In2B2AsSb3 (P-4m2)

In2B2AsSb3 was built from In2Al2PSb3 (P-4m2; itself made from InSb by substitution) by replacing P by As, then replacing Al by B.

The geometry is from r2SCAN (our DFT code, 500 eV cutoff) under symmetry constraints. Values from PBEsol (our DFT code) and the machine-learned potential PET-OMAD-S follow a separate relaxation.

Computing times, on virtual CPUs of a shared AMD EPYC server
Method | k-points | One run
r2SCAN (our DFT code) | 8×8×3 | 65 s on 1 CPU
PBEsol (our DFT code) | 8×8×3 | 37 s on 1 CPU
r2SCAN+SOC (our DFT code) | 8×8×3 | 2.1 min on 1 CPU
MS1 (VASP) | 8×8×3 | not given
HSE06 (our DFT code) | 8×8×3 | 82 s on 6 CPUs
HSEsol (our DFT code) | 8×8×3 | 80 s on 6 CPUs
PET-OMAD-S | n/a | under 1 s on 1 CPU
One run is the wall time to compute the 8-atom cell from scratch, at fixed geometry with those k-points, plus any analysis of its bands, orbitals and charges, which differs between methods.

The hardness isn't simulated, but is estimated as 0.151 times the shear modulus, by Teter's empirical rule. In tests on known covalent crystals, that was typically within 20% of the measured hardness, and at times 50% off. It leaves out the hardening of real samples by alloying, dopants and other defects.

The crystal is tetragonal (P-4m2). Its primitive cell in extended XYZ format, in Å:
8
Lattice="4.0321 0 0 0 4.0321 0 0 0 12.0038" pbc="T T T"
B 2.016 0 1.239
B 0 2.016 10.765
As 2.016 2.016 6.002
In 2.016 0 7.633
In 0 2.016 4.371
Sb 0 0 2.48
Sb 2.016 2.016 0
Sb 0 0 9.524

At 0 K, r2SCAN finds no imaginary vibration at the zone centre. In r2SCAN it is unstable against its elements.

Formation energy (eV/atom): r2SCAN gives 0.197, PBEsol gives 0.298, PET-OMAD-S gives 0.270
Volume per atom (Å³): r2SCAN gives 24.39, PBEsol gives 23.93, PET-OMAD-S gives 23.88
Bulk modulus (GPa): PBEsol gives 68, PET-OMAD-S gives 68
Vickers hardness estimate (GPa): PBEsol gives 4.2, PET-OMAD-S gives 3.9

It has no band gap in r2SCAN. The hybrid HSE06 in our DFT code disagrees on the Vickers hardness estimate, giving 6.2 GPa.